Relaxed structures: PdAuSn4

In PdAuSn4, a fraction x of the Pd atoms was replaced by Ni. Every composition used one cell of 12 atoms with 2 of these sites, and the atoms and the lattice relaxed.

NiPdAu2Sn8 (I4/mmm), relaxed in PBEsol (our DFT code):
{"group": "I4/mmm", "cell": {"a": 6.461, "c": 13.192}, "sites": [["Au", "4d", 0, 0.5, 0.25], ["Ni", "2a", 0, 0, 0], ["Pd", "2b", 0, 0, 0.5], ["Sn", "16m", 0.2442, 0.2442, 0.1184]]}

NiPdAu2Sn8 (I4/mmm), relaxed in MS-B86bl (VASP):
{"group": "I4/mmm", "cell": {"a": 6.489, "c": 13.197}, "sites": [["Au", "4d", 0, 0.5, 0.25], ["Ni", "2a", 0, 0, 0], ["Pd", "2b", 0, 0, 0.5], ["Sn", "16m", 0.2443, 0.2443, 0.1188]]}

NiPdAu2Sn8 (I4/mmm), relaxed in HSE06 (our DFT code):
{"group": "I4/mmm", "cell": {"a": 6.492, "c": 13.248}, "sites": [["Au", "4d", 0, 0.5, 0.25], ["Ni", "2a", 0, 0, 0], ["Pd", "2b", 0, 0, 0.5], ["Sn", "16m", 0.2435, 0.2435, 0.1182]]}

NiAuSn4 (P4/mmm), relaxed in MS-B86bl (VASP):
{"group": "P4/mmm", "cell": {"a": 4.526, "c": 6.599}, "sites": [["Au", "1d", 0.5, 0.5, 0.5], ["Ni", "1a", 0, 0, 0], ["Sn", "4i", 0, 0.5, 0.2336]]}
